Relaxed structures: K2CdZnP2

In K2CdZnP2, every K atom was replaced by Na or Cs. Each began in the structure of K2CdZnP2, and the atoms and the lattice relaxed within its symmetry.

K2CdZnP2 (P-6m2), relaxed in HSE06 (VASP):
{"group": "P-6m2", "cell": {"a": 4.264, "c": 10.148}, "sites": [["Cd", "1c", "1/3", "2/3", 0], ["K", "2g", 0, 0, 0.2528], ["P", "1d", "1/3", "2/3", 0.5], ["P", "1e", "2/3", "1/3", 0], ["Zn", "1f", "2/3", "1/3", 0.5]]}

K2CdZnP2 (P-6m2), relaxed in r2SCAN (VASP):
{"group": "P-6m2", "cell": {"a": 4.249, "c": 10.04}, "sites": [["Cd", "1c", "1/3", "2/3", 0], ["K", "2g", 0, 0, 0.2527], ["P", "1d", "1/3", "2/3", 0.5], ["P", "1e", "2/3", "1/3", 0], ["Zn", "1f", "2/3", "1/3", 0.5]]}

K2CdZnP2 (P-6m2), relaxed in LDA (Quantum ESPRESSO):
{"group": "P-6m2", "cell": {"a": 4.169, "c": 9.64}, "sites": [["Cd", "1c", "1/3", "2/3", 0], ["K", "2g", 0, 0, 0.253], ["P", "1d", "1/3", "2/3", 0.5], ["P", "1e", "2/3", "1/3", 0], ["Zn", "1f", "2/3", "1/3", 0.5]]}

K2CdZnP2 (P-6m2), relaxed in MS2 (GPAW):
{"group": "P-6m2", "cell": {"a": 4.253, "c": 9.98}, "sites": [["Cd", "1c", "1/3", "2/3", 0], ["K", "2g", 0, 0, 0.2528], ["P", "1d", "1/3", "2/3", 0.5], ["P", "1e", "2/3", "1/3", 0], ["Zn", "1f", "2/3", "1/3", 0.5]]}

Na2CdZnP2 (P-6m2), relaxed in PBEsol (VASP):
{"group": "P-6m2", "cell": {"a": 4.182, "c": 8.379}, "sites": [["Cd", "1c", "1/3", "2/3", 0], ["Na", "2g", 0, 0, 0.2536], ["P", "1d", "1/3", "2/3", 0.5], ["P", "1e", "2/3", "1/3", 0], ["Zn", "1f", "2/3", "1/3", 0.5]]}

Na2CdZnP2 (P-6m2), relaxed in r2SCAN (VASP):
{"group": "P-6m2", "cell": {"a": 4.2, "c": 8.368}, "sites": [["Cd", "1c", "1/3", "2/3", 0], ["Na", "2g", 0, 0, 0.253], ["P", "1d", "1/3", "2/3", 0.5], ["P", "1e", "2/3", "1/3", 0], ["Zn", "1f", "2/3", "1/3", 0.5]]}

Na2CdZnP2 (P-6m2), relaxed in LDA (Quantum ESPRESSO):
{"group": "P-6m2", "cell": {"a": 4.138, "c": 8.131}, "sites": [["Cd", "1c", "1/3", "2/3", 0], ["Na", "2g", 0, 0, 0.2536], ["P", "1d", "1/3", "2/3", 0.5], ["P", "1e", "2/3", "1/3", 0], ["Zn", "1f", "2/3", "1/3", 0.5]]}

Na2CdZnP2 (P-6m2), relaxed in MS2 (GPAW):
{"group": "P-6m2", "cell": {"a": 4.208, "c": 8.317}, "sites": [["Cd", "1c", "1/3", "2/3", 0], ["Na", "2g", 0, 0, 0.2532], ["P", "1d", "1/3", "2/3", 0.5], ["P", "1e", "2/3", "1/3", 0], ["Zn", "1f", "2/3", "1/3", 0.5]]}

Cs2CdZnP2 (P-6m2), relaxed in PBEsol (VASP):
{"group": "P-6m2", "cell": {"a": 4.254, "c": 11.39}, "sites": [["Cd", "1c", "1/3", "2/3", 0], ["Cs", "2g", 0, 0, 0.2526], ["P", "1d", "1/3", "2/3", 0.5], ["P", "1e", "2/3", "1/3", 0], ["Zn", "1f", "2/3", "1/3", 0.5]]}

Cs2CdZnP2 (P-6m2), relaxed in r2SCAN (VASP):
{"group": "P-6m2", "cell": {"a": 4.286, "c": 11.628}, "sites": [["Cd", "1c", "1/3", "2/3", 0], ["Cs", "2g", 0, 0, 0.2522], ["P", "1d", "1/3", "2/3", 0.5], ["P", "1e", "2/3", "1/3", 0], ["Zn", "1f", "2/3", "1/3", 0.5]]}

Cs2CdZnP2 (P-6m2), relaxed in LDA (Quantum ESPRESSO):
{"group": "P-6m2", "cell": {"a": 4.196, "c": 11.171}, "sites": [["Cd", "1c", "1/3", "2/3", 0], ["Cs", "2g", 0, 0, 0.2528], ["P", "1d", "1/3", "2/3", 0.5], ["P", "1e", "2/3", "1/3", 0], ["Zn", "1f", "2/3", "1/3", 0.5]]}

Cs2CdZnP2 (P-6m2), relaxed in MS2 (GPAW):
{"group": "P-6m2", "cell": {"a": 4.29, "c": 11.519}, "sites": [["Cd", "1c", "1/3", "2/3", 0], ["Cs", "2g", 0, 0, 0.2523], ["P", "1d", "1/3", "2/3", 0.5], ["P", "1e", "2/3", "1/3", 0], ["Zn", "1f", "2/3", "1/3", 0.5]]}
